Orthorhombic CsRbLi2Br3Cl from first principles

This crystal was modelled from CsRbLi2Br4 (Amm2) by replacing 25% of the Br by Cl in an ordered pattern.

How was it computed?
HSE06: hybrid DFT (our DFT code), gave the structure
r2SCAN: meta-GGA DFT (our DFT code), relaxed for itself
PET-OMat-S: machine-learned potential, relaxed for itself
rSCAN: meta-GGA DFT (VASP), at the HSE06 geometry

Computing times, on virtual CPUs of a shared AMD EPYC server
Method | k-points | One run
HSE06 (our DFT code) | 3×6×6 | 80 s on 2 CPUs
r2SCAN (our DFT code) | 3×6×6 | 63 s on 1 CPU
rSCAN (VASP) | 3×6×6 | not given
PET-OMat-S | n/a | under 1 s on 1 CPU
One run is the wall time to compute the 8-atom cell from scratch, at fixed geometry with those k-points, plus any analysis of its bands, orbitals and charges, which differs between methods.

The formation energy's elemental references include the Br2 molecule.

Where are the atoms?
The crystal is orthorhombic, Amm2 (No. 38), with a = 7.807 Å, b = 4.314 Å, c = 15.444 Å. Its sites are Li 2a (0, 0, 0.7417), 2b (1/2, 0, 0.5345); Cl 2a (0, 0, 0.3163); Br 2b (1/2, 0, 0.9434), 4c (0.253, 0, 0.6385); Rb 2b (1/2, 0, 0.2639); Cs 2a (0, 0, 0.9977). Rb has 6 Br at 3.48 to 3.51 Å.

What does the calculation predict?
Band gap (eV): HSE06 gives 5.65, r2SCAN gives 5.13, rSCAN gives 5.07
Formation energy (eV/atom): HSE06 gives −1.878, r2SCAN gives −2.013, PET-OMat-S gives −1.842
Volume per atom (Å³): HSE06 gives 32.51, r2SCAN gives 31.98, PET-OMat-S gives 33.12
Harmonic-mean electron mass (m_e): r2SCAN gives 0.408, rSCAN gives 0.408

In HSE06 the gap is direct.

What is known of its stability?
At 0 K, HSE06 finds a vibration that is very soft or unstable. Its HSE06 energy of mixing from CsRbLi2Br4 and CsRbLi2Cl4 in the Amm2 structure is +9 meV/atom.